Relaxed structures from a DFT study of O on As's site in BAs (F-43m); O relaxed off the site

They can include metastable forms, forms that only their symmetry keeps from distorting, and reference structures, such as a clean host or a free molecule. Many lattices were held, and may come from another functional.

A supercell with the defect (31 As, 32 B and 1 O atoms, charge -1, net moment 2 μB), relaxed in r2SCAN:
64
Lattice="0 9.573 0 -9.573 0 0 0 0 9.573" pbc="T T T"
B -2.393 2.399 0.001
B -4.832 4.741 0.013
B -0.006 4.786 0.001
B -7.174 7.18 0.001
B -2.348 7.225 0.013
B -4.787 9.567 0.001
O -8.377 1.197 0.454
As -3.59 1.197 1.195
As -6.096 3.477 1.19
As -1.201 3.594 1.207
As -8.376 5.983 1.195
As -3.59 5.983 1.199
As -5.979 8.372 1.207
As -1.084 8.49 1.19
B -2.372 0.013 2.39
B -4.808 2.38 2.39
B -7.193 4.765 2.39
B -2.403 4.797 2.387
B -9.56 7.201 2.39
B -4.776 7.17 2.387
B -0.138 2.532 2.539
B -7.041 9.435 2.539
As -5.978 1.183 3.602
As -1.202 1.21 3.602
As -8.39 3.595 3.602
As -3.604 3.585 3.578
As -5.988 5.969 3.578
As -1.191 5.997 3.578
As -8.363 8.371 3.602
As -3.576 8.382 3.578
B -9.57 0.004 4.784
B -4.761 0.001 4.796
B -7.183 2.39 4.784
B -2.419 2.392 4.796
B -4.792 4.781 4.784
B 0.001 4.812 4.796
B -7.181 7.154 4.796
B -2.388 7.185 4.784
As -8.376 1.197 5.977
As -3.59 1.197 6.004
As -5.989 3.584 5.986
As -1.216 3.609 5.96
As -8.376 5.983 6.004
As -3.59 5.983 5.98
As -5.964 8.357 5.96
As -1.191 8.382 5.986
B -0.028 2.422 7.138
B -7.151 9.545 7.138
B -2.382 0.006 7.192
B -4.798 2.388 7.192
B -7.185 4.775 7.192
B -2.401 4.794 7.188
B -9.567 7.191 7.192
B -4.779 7.172 7.188
As -5.993 1.165 8.359
As -1.187 1.229 8.358
As -8.409 3.581 8.358
As -3.603 3.588 8.385
As -5.985 5.971 8.385
As -1.194 5.996 8.385
As -8.344 8.386 8.359
As -3.577 8.379 8.385
B -9.319 0.254 9.516
B -7.434 2.139 9.516

A supercell with the defect (107 As, 108 B and 1 O atoms, charge -1, net moment 2 μB), relaxed in r2SCAN:
216
Lattice="0 14.3596 0 -14.3596 0 0 0 0 14.3596" pbc="T T T"
B -4.778 0.006 0.003
B -7.188 2.388 0.004
B -9.644 4.716 0.011
B -4.793 4.791 0.001
B -11.972 7.172 0.004
B -7.196 7.164 0.005
B -2.397 7.187 0.001
B -14.354 9.582 0.003
B -9.569 9.567 0.001
B -4.771 9.589 0.004
B -7.174 11.963 0.001
B -2.323 12.037 0.01
O -13.163 1.197 0.45
As -8.389 1.191 1.197
As -3.578 1.203 1.197
As -10.899 3.462 1.195
As -5.989 3.588 1.197
As -1.203 3.596 1.206
As -8.414 5.946 1.196
As -13.169 5.971 1.197
As -3.602 5.994 1.199
As -10.772 8.371 1.197
As -5.984 8.376 1.198
As -1.195 8.382 1.197
As -13.158 10.782 1.197
As -8.366 10.758 1.199
As -3.554 10.806 1.196
As -10.764 13.158 1.206
As -5.978 13.165 1.197
As -1.071 13.289 1.192
B -7.181 -0.001 2.391
B -2.366 0.019 2.394
B -9.6 2.375 2.395
B -4.785 2.395 2.391
B -11.986 4.76 2.395
B -7.193 4.778 2.394
B -2.408 4.801 2.385
B -9.582 7.168 2.394
B -4.793 7.187 2.394
B -0.001 7.179 2.391
B -11.965 9.575 2.391
B -7.174 9.567 2.394
B -2.384 9.586 2.394
B -14.341 11.994 2.394
B -9.559 11.952 2.385
B -4.774 11.976 2.393
B -0.141 2.537 2.541
B -11.823 14.219 2.541
As -10.769 1.181 3.608
As -5.984 1.197 3.587
As -1.198 1.213 3.607
As -13.179 3.591 3.608
As -8.394 3.578 3.583
As -3.59 3.591 3.59
As -10.782 5.966 3.583
As -5.991 5.982 3.587
As -1.199 5.983 3.591
As -13.164 8.376 3.587
As -8.379 8.369 3.587
As -3.589 8.384 3.587
As -10.769 10.77 3.591
As -5.976 10.772 3.587
As -1.185 10.787 3.583
As -13.148 13.162 3.607
As -8.377 13.162 3.591
As -3.573 13.175 3.583
B -14.354 0.006 4.789
B -9.558 0.002 4.807
B -4.782 0.003 4.783
B -11.972 2.389 4.79
B -7.185 2.391 4.783
B -2.408 2.391 4.806
B -14.358 4.802 4.807
B -9.579 4.781 4.784
B -4.791 4.787 4.784
B -11.969 7.175 4.783
B -7.183 7.177 4.787
B -2.393 7.185 4.784
B -14.357 9.579 4.783
B -9.573 9.569 4.784
B -4.784 9.577 4.787
B -11.969 11.952 4.806
B -7.175 11.967 4.783
B -2.387 11.973 4.783
As -13.163 1.197 5.988
As -8.365 1.193 5.994
As -3.602 1.2 5.994
As -10.774 3.586 5.983
As -5.991 3.589 5.98
As -1.202 3.595 5.988
As -13.167 5.995 5.994
As -8.382 5.979 5.981
As -3.594 5.986 5.979
As -10.771 8.37 5.98
As -5.984 8.377 5.982
As -1.196 8.383 5.98
As -13.16 10.758 5.994
As -8.374 10.767 5.979
As -3.585 10.775 5.981
As -10.765 13.158 5.988
As -5.977 13.164 5.98
As -1.193 13.167 5.982
B -7.167 -0.001 7.184
B -2.395 0.002 7.18
B -9.571 2.393 7.18
B -4.8 2.395 7.184
B -0.003 2.397 7.181
B -11.968 4.789 7.18
B -7.184 4.785 7.18
B -2.399 4.793 7.181
B -9.575 7.176 7.18
B -4.788 7.182 7.18
B -0.001 7.193 7.184
B -11.965 9.561 7.184
B -7.179 9.572 7.18
B -2.392 9.578 7.179
B -9.568 11.961 7.181
B -4.782 11.969 7.179
B 0.001 11.965 7.18
B -11.964 14.358 7.181
As -10.767 1.194 8.374
As -5.984 1.197 8.386
As -1.2 1.199 8.374
As -13.166 3.593 8.374
As -8.379 3.588 8.38
As -3.602 3.594 8.373
As -10.772 5.981 8.38
As -5.988 5.983 8.377
As -1.201 5.995 8.373
As -13.163 8.377 8.386
As -8.377 8.373 8.377
As -3.59 8.38 8.377
As -10.766 10.758 8.373
As -5.98 10.77 8.377
As -1.195 10.772 8.38
As -13.161 13.16 8.374
As -8.366 13.159 8.373
As -3.588 13.165 8.38
B -4.783 0.004 9.578
B 0.001 0.002 9.566
B -11.967 2.393 9.566
B -7.183 2.391 9.578
B -2.404 2.4 9.561
B -9.577 4.784 9.576
B -4.794 4.789 9.577
B -0.006 4.798 9.561
B -11.969 7.177 9.578
B -7.182 7.178 9.576
B -2.396 7.187 9.577
B -14.357 9.577 9.578
B -9.571 9.567 9.577
B -4.784 9.576 9.576
B -11.96 11.956 9.561
B -7.173 11.965 9.577
B -2.39 11.97 9.576
B -9.562 14.354 9.561
As -1.212 3.605 10.741
As -10.755 13.148 10.741
As -13.164 1.197 10.759
As -8.379 1.191 10.771
As -3.588 1.203 10.771
As -10.776 3.585 10.771
As -5.99 3.589 10.776
As -13.169 5.981 10.771
As -8.382 5.979 10.774
As -3.596 5.989 10.772
As -10.771 8.37 10.776
As -5.984 8.377 10.771
As -1.196 8.383 10.776
As -13.158 10.772 10.771
As -8.371 10.764 10.772
As -3.586 10.774 10.774
As -5.977 13.164 10.776
As -1.192 13.169 10.771
B -0.027 2.421 11.919
B -11.939 14.333 11.919
B -2.383 0.012 11.966
B -9.584 2.382 11.966
B -4.788 2.396 11.971
B -11.979 4.777 11.966
B -7.193 4.781 11.975
B -2.399 4.792 11.962
B -9.579 7.168 11.975
B -4.791 7.184 11.971
B -0.003 7.181 11.97
B -11.964 9.573 11.971
B -7.176 9.57 11.971
B -2.388 9.586 11.975
B -14.348 11.977 11.966
B -9.568 11.962 11.962
B -4.774 11.972 11.975
B -7.179 14.357 11.97
As -10.78 1.163 13.139
As -1.188 1.232 13.138
As -13.197 3.581 13.139
As -13.129 13.173 13.138
As -5.984 1.197 13.168
As -8.398 3.575 13.169
As -3.592 3.596 13.167
As -10.785 5.963 13.169
As -5.992 5.981 13.166
As -1.203 5.985 13.166
As -13.164 8.376 13.168
As -8.379 8.368 13.166
As -3.588 8.385 13.166
As -10.764 10.768 13.167
As -5.976 10.772 13.166
As -1.182 10.79 13.169
As -8.376 13.157 13.166
As -3.57 13.178 13.169
B -14.103 0.257 14.299
B -12.219 2.141 14.303
B -2.388 2.404 14.356
B -0.01 4.782 14.356
B -11.956 11.972 14.356
B -9.578 14.351 14.356

A supercell with the defect (31 As, 32 B and 1 O atoms, charge -1, net moment 2 μB), relaxed in HSE06 with r2SCAN's correction to the forces for the k-mesh:
64
Lattice="0 9.5368 0 -9.5368 0 0 0 0 9.5368" pbc="T T T"
B -2.384 2.393 0
B -4.815 4.725 0.014
B -0.006 4.77 0
B -7.147 7.156 0
B -2.338 7.201 0.014
B -4.769 9.533 0
O -8.348 1.192 0.46
As -3.578 1.192 1.192
As -6.078 3.461 1.184
As -1.2 3.583 1.204
As -8.347 5.961 1.192
As -3.578 5.961 1.195
As -5.956 8.339 1.204
As -1.079 8.46 1.185
B -2.363 0.016 2.38
B -4.79 2.373 2.38
B -7.166 4.749 2.38
B -2.395 4.781 2.378
B -4.758 7.144 2.378
B -9.523 7.177 2.38
B -0.141 2.528 2.533
B -7.012 9.398 2.533
As -5.955 1.18 3.593
As -1.201 1.205 3.593
As -8.359 3.584 3.593
As -3.593 3.571 3.565
As -5.968 5.947 3.565
As -1.189 5.975 3.565
As -8.334 8.338 3.593
As -3.564 8.35 3.565
B -9.534 0.006 4.766
B -4.741 0.003 4.779
B -7.156 2.384 4.766
B -2.411 2.386 4.778
B -4.774 4.765 4.765
B 0.001 4.798 4.779
B -7.154 7.128 4.778
B -2.379 7.16 4.765
As -1.213 3.596 5.94
As -5.943 8.326 5.94
As -8.347 1.192 5.957
As -3.578 1.193 5.985
As -5.968 3.571 5.966
As -8.346 5.961 5.985
As -3.578 5.961 5.959
As -1.189 8.35 5.966
B -0.028 2.414 7.11
B -7.125 9.511 7.11
B -2.373 0.007 7.165
B -4.78 2.381 7.166
B -7.158 4.759 7.165
B -2.392 4.778 7.161
B -4.761 7.147 7.161
B -9.532 7.166 7.165
As -5.973 1.161 8.33
As -1.184 1.224 8.329
As -8.378 3.566 8.33
As -8.315 8.355 8.329
As -3.591 3.575 8.356
As -5.964 5.948 8.355
As -1.192 5.974 8.355
As -3.566 8.347 8.355
B -9.286 0.253 9.484
B -7.406 2.133 9.485

A supercell with the defect (31 As, 32 B and 1 O atoms, charge -1, net moment 2 μB), relaxed in PBEsol with r2SCAN's correction to the forces for the k-mesh:
64
Lattice="0 9.5552 0 -9.5552 0 0 0 0 9.5552" pbc="T T T"
B -2.388 2.396 -0.001
B -4.825 4.732 0.013
B -2.343 7.215 0.013
O -8.363 1.195 0.487
As -3.585 1.194 1.193
As -6.091 3.466 1.185
As -1.201 3.589 1.203
As -8.363 5.973 1.193
As -3.586 5.972 1.196
As -5.969 8.357 1.203
As -1.081 8.476 1.183
B -2.368 0.014 2.383
B -4.799 2.379 2.383
B -7.179 4.759 2.383
B -2.399 4.789 2.383
B -9.544 7.19 2.383
B -4.769 7.159 2.383
B -0.136 2.53 2.532
B -7.028 9.422 2.532
As -5.969 1.185 3.597
As -1.201 1.205 3.596
As -8.373 3.589 3.597
As -3.599 3.577 3.571
As -5.98 5.959 3.571
As -1.191 5.985 3.571
As -8.353 8.357 3.596
As -3.572 8.367 3.571
B -9.552 0.006 4.776
B -4.752 0.003 4.786
B -7.169 2.388 4.776
B -2.415 2.39 4.785
B -4.783 4.774 4.774
B 0.001 4.805 4.786
B -7.168 7.143 4.785
B -2.384 7.174 4.774
As -8.363 1.195 5.969
As -3.585 1.194 5.997
As -5.979 3.578 5.977
As -1.214 3.601 5.95
As -8.364 5.973 5.997
As -3.585 5.972 5.969
As -5.956 8.343 5.95
As -1.191 8.366 5.977
B -0.026 2.417 7.126
B -7.14 9.531 7.126
B -2.376 0.007 7.18
B -4.79 2.386 7.18
B -7.172 4.767 7.18
B -2.396 4.787 7.174
B -9.55 7.182 7.18
B -4.771 7.162 7.174
As -5.987 1.166 8.35
As -1.184 1.224 8.35
As -8.392 3.571 8.35
As -8.334 8.374 8.349
As -3.597 3.581 8.371
As -5.976 5.96 8.371
As -1.195 5.985 8.37
As -3.573 8.363 8.37
B -9.302 0.256 9.516
B -7.418 2.14 9.519
B -0.005 4.78 9.554
B -7.161 7.17 9.554
B -4.778 9.552 9.554
